Relaxed structures: Cu2CdSiS4

The amount of Ge in Cu2CdSiS4 was varied, by putting it in place of one S atom (site 3 of 3) in cells of 32 and 16 atoms. In each cell the atoms and the lattice relaxed.

Ge substituting for S (site 3 of 3) in Cu2CdSiS4 (Pmn21), 6.25% Ge, relaxed in HSE06:
32
Lattice="0.0054 6.3831 6.2295 0.0076 -6.5424 6.3953 7.762 -0.0812 6.3203" pbc="T T T"
Cu 1.9 0.895 3.298
S 2.174 -1.211 4.135
S 0.013 1.872 4.202
Cu 5.805 -1.19 6.325
Si 0.018 2.002 6.344
Cd 3.875 2.192 6.289
Cu 1.925 -1.241 6.46
S 1.749 1.018 7.127
S 5.966 1.017 7.072
Ge 1.887 -5.444 7.392
S 3.9 -1.99 7.411
Cu 5.88 1 9.402
Si 3.891 -2.177 9.532
Cu 1.93 1.076 9.473
Si 3.897 4.274 9.454
Cd 7.762 -2.333 9.554
S 3.939 2.208 9.926
S 3.842 -4.238 10.13
S 5.603 5.305 10.225
S 2.152 -1.151 10.324
S 5.605 -1.16 10.327
Cd 3.911 2.022 12.476
Cu 2.001 -1.652 12.56
Cu 5.872 -1.251 12.645
Si 7.738 -4.572 12.666
S 7.747 4.011 13.222
S 7.743 -2.494 13.299
S 6.076 0.94 13.437
S 3.912 -1.982 13.706
Cu 5.761 0.963 15.743
Cd 7.746 -2.444 15.841
S 7.705 1.712 16.743

Ge substituting for S (site 3 of 3) in Cu2CdSiS4 (Pmn21), 6.25% Ge, relaxed in PBEsol:
32
Lattice="0.0059 6.2831 6.1211 0.0054 -6.4491 6.2934 7.6583 -0.0829 6.2139" pbc="T T T"
Cd 0.007 -2.221 3.16
Cu 1.937 0.925 3.324
S 2.134 -1.174 4.086
S 0.003 1.809 4.07
Cd 3.797 2.123 6.143
Cu 5.758 -1.145 6.215
Si 0.019 -4.426 6.273
Cu 1.891 -1.223 6.349
S 1.729 0.961 7.037
S 5.87 0.994 6.977
S 3.862 -1.896 7.233
Ge 1.846 -5.558 7.281
Cu 5.783 0.98 9.242
Cu 1.912 1.036 9.315
Si 3.859 4.186 9.296
Si 3.837 -2.133 9.358
S 3.88 2.114 9.785
S 3.807 -4.237 9.901
S 5.552 5.256 10.072
S 2.105 -1.103 10.188
S 5.553 -1.119 10.171
Cd 3.749 2.018 12.323
Cu 1.97 -1.564 12.397
Cu 5.781 -1.23 12.429
Si 7.655 1.87 12.445
S 7.634 3.982 12.969
S 7.631 -2.395 13.057
S 5.941 0.899 13.222
S 3.887 -1.986 13.433
Cu 5.715 0.927 15.475
Cd 7.65 -2.405 15.568
S 7.618 1.658 16.435

Ge substituting for S (site 3 of 3) in Cu2CdSiS4 (Pmn21), 6.25% Ge, relaxed in r2SCAN:
32
Lattice="0.0035 6.3261 6.1679 0.0184 -6.5009 6.3494 7.7349 -0.0965 6.2718" pbc="T T T"
Cd 0.013 -2.227 3.196
Cu 1.942 0.913 3.286
S 2.181 -1.192 4.11
S 0.014 1.821 4.127
Cd 3.849 2.11 6.207
Cu 5.811 -1.182 6.277
Cu 1.918 -1.239 6.399
S 5.947 0.988 7.035
S 1.733 0.976 7.087
Ge 1.853 -5.55 7.31
S 3.896 -1.934 7.327
Cu 5.852 0.974 9.327
Si 3.881 -2.159 9.446
Cu 1.931 1.039 9.394
Si 3.899 4.21 9.371
S 3.926 2.143 9.853
S 3.844 -4.254 9.999
S 5.592 5.267 10.152
S 5.595 -1.155 10.26
S 2.15 -1.134 10.274
Cd 3.818 1.998 12.415
Cu 2.006 -1.557 12.522
Cu 5.847 -1.257 12.546
Si 7.745 -4.552 12.588
Si 7.741 1.867 12.551
S 7.716 3.972 13.081
S 7.716 -2.451 13.175
S 6.031 0.902 13.334
S 3.933 -2.031 13.571
Cu 5.769 0.926 15.613
Cd 7.737 -2.441 15.713
S 7.695 1.66 16.593

Ge substituting for S (site 3 of 3) in Cu2CdSiS4 (Pmn21), 12.5% Ge, relaxed in HSE06:
16
Lattice="0.0258 -0.2067 6.2543 0.0081 -6.4689 0.2153 7.893 -0.0114 0.0301" pbc="T T T"
Cu 5.977 -1.047 0.077
Cu 2.03 -1.515 0.163
S 7.85 -2.282 0.753
S 6.085 -5.286 0.91
Ge 1.886 -5.479 1.126
S 4.038 -1.853 1.125
Cu 5.933 -5.439 3.226
Si 3.978 -2.168 3.236
Cd 7.874 -2.315 3.303
Cu 1.983 -5.557 3.531
S 3.957 -4.251 3.704
S 5.687 -1.14 4.011
S 2.224 -1.251 4.145
S 7.864 -4.672 4.256
Cd 3.907 -4.475 6.291
Si 7.905 -4.597 6.429

Ge substituting for S (site 3 of 3) in Cu2CdSiS4 (Pmn21), 12.5% Ge, relaxed in PBEsol:
16
Lattice="0.0171 -0.1412 6.1427 -0.0268 -6.3777 0.1471 7.7658 0.0315 0.0202" pbc="T T T"
Si 7.703 -4.336 0.136
Cu 1.967 -1.5 0.144
S 7.678 -2.19 0.646
S 5.848 -5.186 0.814
S 3.991 -1.779 1.01
Ge 1.749 -5.554 1.162
Cu 5.861 -5.313 3.066
Cd 0.024 -2.22 3.143
Si 3.932 -2.067 3.134
Cu 2.032 -5.322 3.585
S 3.969 -4.155 3.627
S 5.64 -1.011 3.896
S 7.731 -4.542 4.078
S 2.183 -1.149 4.062
Cd 3.606 -4.305 6.176
Cu 5.887 -1.11 6.154

Ge substituting for S (site 3 of 3) in Cu2CdSiS4 (Pmn21), 12.5% Ge, relaxed in r2SCAN:
16
Lattice="0.0263 -0.1532 6.2098 -0.0086 -6.4204 0.1602 7.8485 0.0094 0.0313" pbc="T T T"
Si 7.807 -4.37 0.146
Cu 1.997 -1.458 0.166
S 7.78 -2.237 0.682
S 5.988 -5.246 0.861
Ge 1.796 -5.522 1.122
S 4.022 -1.816 1.067
Cu 5.918 -5.365 3.143
Cd 0.017 -2.24 3.199
Si 3.973 -2.106 3.185
Cu 2.026 -5.403 3.529
S 3.987 -4.192 3.671
S 5.68 -1.067 3.962
S 2.226 -1.186 4.105
S 7.82 -4.604 4.168
Cd 3.759 -4.387 6.256
Cu 5.959 -1.167 6.25
